Monoclinic NaVNbO4 from first principles

The starting structure is that of LiMnNbO4 (P4322), with Mn replaced by V, and Li replaced by Na.

VASP relaxed the atoms and the lattice in PBE+U, with PBE PAW potentials (O, Na_pv, V_pv, Nb_pv), a 520 eV cutoff, Gaussian smearing of 0.05 eV, U = 3.25 eV on V d and 4×4×3 k-points along the computed cell's own vectors. r2SCAN was run once at that geometry, with no U, from the same starting spins. The spins are collinear and spin–orbit coupling is left out, so no moment has an orbital part. An atom's moment is the part within a sphere round it, so the atoms' moments needn't add up to the cell's. In a test, such moments on V to Ni lay typically 0.2 to 0.4 μB from measured ordered moments. In a test, a search of spin orders like the one below ended with antiparallel spins for three in four known antiferromagnets, and with parallel ones for seven in eight ferromagnets.

Computing times, on virtual CPUs of a shared Intel Xeon server
Method | k-points | Work | Runs | Total CPU time
PBE+U (VASP) | 4×4×3 | 1 cell of 28 atoms, relaxed | 8 | 18 h
r2SCAN (VASP) | 4×4×3 | 1 cell of 28 atoms, fixed geometry | 1 | 2 h
A total includes any relaxation, mostly from another method's geometry, and further runs for band edges, spin states, other properties or references, whose cells and meshes can differ.

The PBE+U formation energy is against the pure elements, each relaxed by the same method but with no U on V. It includes the fitted corrections of Wang et al. (2021) that the Materials Project uses: −0.687 eV for each O and −1.700 eV for each V. In a test on known compounds, such values lay typically 0.05 eV per atom from measured enthalpies, and over 0.18 in one case of ten. It doesn't show whether the crystal is stable against other compounds.

The crystal is monoclinic (C2). Its 28-atom cell in POSCAR format:
NaVNbO4
1.0
6.6215 0.0649 -0.0293
0.0649 6.6215 -0.0293
-0.0367 -0.0367 8.3068
O Na V Nb
16 4 4 4
Direct
0.7972 0.5288 0.4681
0.2171 0.5293 0.5312
0.539 0.7968 0.797
0.4707 0.7829 0.2188
0.5332 0.2198 0.7122
0.4712 0.2028 0.2819
0.7802 0.4668 0.0378
0.2032 0.461 0.953
0.973 0.779 0.738
0.0259 0.7801 0.2592
0.7695 0.9655 0.5078
0.2199 0.9741 0.4908
0.78 0.0399 0.9899
0.221 0.027 0.012
0.0345 0.2305 0.2422
0.9601 0.22 0.7601
0.7338 0.5044 0.7505
0.2747 0.4972 0.2477
0.5028 0.7253 0.5023
0.4956 0.2662 0.9995
0.7625 0.2375 0.375
0.2325 0.2422 0.6371
0.7578 0.7675 0.1129
0.2457 0.7543 0.875
0.0032 0.7241 0.4987
0.7284 0.0084 0.7444
0.2759 0.9968 0.2513
0.9916 0.2716 0.0056

Spin moments in μB, in the same order of atoms:
PBE+U: −0.01 −0.02 0.02 −0.02 −0.02 −0.01 −0.02 0.02 0.02 −0.01 −0.01 −0.01 −0.01 0.02 −0.01 −0.01 0.00 0.00 0.00 0.00 2.62 2.62 2.62 −2.61 0.09 0.08 0.09 0.08
r2SCAN: −0.01 −0.02 0.02 −0.02 −0.02 −0.01 −0.02 0.02 0.01 −0.01 −0.01 −0.01 −0.01 0.01 −0.01 −0.01 0.00 0.00 0.00 0.00 2.52 2.49 2.49 −2.49 0.15 0.12 0.15 0.12

Property | Method and value
Net spin moment of the 28-atom cell | PBE+U gives 6.00 μB, r2SCAN gives 6.00 μB
Formation energy | PBE+U gives −2.491 eV/atom
Volume | PBE+U gives 13.01 Å³ per atom

In PBE+U the state given has antiparallel spins that don't cancel, and a gap at the computed k-points. Its spins started with sizes of 3 μB on V. The crystal was first relaxed from a start with parallel spins, and two other patterns of signs were then tried at that geometry. The lower lay 35 meV per atom of V below the first state, so it was relaxed in its turn and is the one given. The first had parallel spins, with a net moment of 12.00 μB for this cell. An order that wasn't tried may lie lower. The relaxation kept the symmetry of the atoms and their starting spins. Any distortions of under 0.02 Å were then averaged out. The crystal started in the space group P4322 and ended in C2. That change may belong to this one state at 0 K, and need not be seen in a sample.